Relaxed structures: W2TeO9

A uniaxial stress strained W2TeO9 along [100]. Positive strain is tensile. The atoms and the rest of the lattice relaxed, so that the only stress is the imposed one.

W2TeO9 (Cmmm), -1.2% uniaxial strain along [100], relaxed in PBE:
{"group": "Cmmm", "cell": {"a": 7.344, "b": 12.811, "c": 3.827}, "sites": [["O", "2c", 0, 0.5, 0.5], ["O", "4f", 0.25, 0.25, 0.5], ["O", "4i", 0, 0.2136, 0], ["O", "8p", 0.1881, 0.3952, 0], ["Te", "2b", 0, 0.5, 0], ["W", "4e", 0.25, 0.25, 0]]}

W2TeO9 (Cmmm), -2.4% uniaxial strain along [100], relaxed in PBE:
{"group": "Cmmm", "cell": {"a": 7.255, "b": 12.85, "c": 3.829}, "sites": [["O", "2c", 0, 0.5, 0.5], ["O", "4f", 0.25, 0.25, 0.5], ["O", "4i", 0, 0.2117, 0], ["O", "8p", 0.1885, 0.3949, 0], ["Te", "2b", 0, 0.5, 0], ["W", "4e", 0.25, 0.25, 0]]}

W2TeO9 (Cmmm), -3.6% uniaxial strain along [100], relaxed in PBE:
{"group": "Cmmm", "cell": {"a": 7.166, "b": 12.89, "c": 3.83}, "sites": [["O", "2c", 0, 0.5, 0.5], ["O", "4f", 0.25, 0.25, 0.5], ["O", "4i", 0, 0.2095, 0], ["O", "8p", 0.1889, 0.3946, 0], ["Te", "2b", 0, 0.5, 0], ["W", "4e", 0.25, 0.25, 0]]}

W2TeO9 (Cmmm), -3.6% uniaxial strain along [100], other dimensions held, relaxed in PBE:
{"group": "Cmmm", "cell": {"a": 7.166, "b": 12.774, "c": 3.826}, "sites": [["O", "2c", 0, 0.5, 0.5], ["O", "4f", 0.25, 0.25, 0.5], ["O", "4i", 0, 0.2093, 0], ["O", "8p", 0.1898, 0.3953, 0], ["Te", "2b", 0, 0.5, 0], ["W", "4e", 0.25, 0.25, 0]]}
